Relaxed structures: TiS2

Sheets with different numbers of (0001) layers were taken from layered TiS2, stacked as in the bulk. Each sheet stands free in vacuum, and its atoms and in-plane lattice relaxed.

TiS2 (P63/mmc), relaxed in rev-vdW-DF2 (Quantum ESPRESSO):
{"group": "P6_3/mmc", "cell": {"a": 3.331, "c": 11.875}, "sites": [["S", "4f", "1/3", "2/3", 0.6236], ["Ti", "2c", "1/3", "2/3", 0.25]]}

A sheet of TiS2 (P63/mmc), 1 layer, relaxed in rev-vdW-DF2 (Quantum ESPRESSO):
3
Lattice="3.3226 0 0 -1.6613 2.8774 0 0 0 16.0026" pbc="T T F"
S 1.661 0.959 6.492
Ti 0 1.918 8.001
S 1.661 0.959 9.51

A sheet of TiS2 (P63/mmc), 1 layer, relaxed in LDA (GPAW):
3
Lattice="3.2552 0 0 -1.6276 2.8191 0 0 0 16.0026" pbc="T T F"
S 1.628 0.94 6.503
Ti 0 1.879 8.001
S 1.628 0.94 9.5

A sheet of TiS2 (P63/mmc), 2 layers, relaxed in rev-vdW-DF2 (Quantum ESPRESSO):
6
Lattice="3.3237 0 0 -1.6619 2.8784 0 0 0 21.9505" pbc="T T F"
S 1.662 0.959 6.431
Ti 0 1.919 7.939
S 1.662 0.959 9.447
S 0 1.919 12.503
Ti 1.662 0.959 14.011
S 0 1.919 15.52

A sheet of TiS2 (P63/mmc), 2 layers, relaxed in LDA (GPAW):
6
Lattice="3.2578 0 0 -1.6289 2.8214 0 0 0 21.9505" pbc="T T F"
S 1.629 0.94 6.535
Ti 0 1.881 8.032
S 1.629 0.94 9.53
S 0 1.881 12.421
Ti 1.629 0.94 13.919
S 0 1.881 15.416

A sheet of TiS2 (P63/mmc), 4 layers, relaxed in rev-vdW-DF2 (Quantum ESPRESSO):
12
Lattice="3.3241 0 0 -1.662 2.8787 0 0 0 33.8464" pbc="T T F"
S 1.662 0.96 6.304
Ti 0 1.919 7.813
S 1.662 0.96 9.321
S 0 1.919 12.379
Ti 1.662 0.96 13.887
S 0 1.919 15.395
S 1.662 0.96 18.452
Ti 0 1.919 19.96
S 1.662 0.96 21.468
S 0 1.919 24.526
Ti 1.662 0.96 26.034
S 0 1.919 27.542

A sheet of TiS2 (P63/mmc), 4 layers, relaxed in LDA (GPAW):
12
Lattice="3.2683 0 0 -1.6341 2.8304 0 0 0 33.8464" pbc="T T F"
S 1.634 0.943 6.849
Ti 0 1.887 8.334
S 1.634 0.943 9.831
S 0 1.887 12.599
Ti 1.634 0.943 14.079
S 0 1.887 15.567
S 1.634 0.943 18.28
Ti 0 1.887 19.767
S 1.634 0.943 21.248
S 0 1.887 24.015
Ti 1.634 0.943 25.512
S 0 1.887 26.997
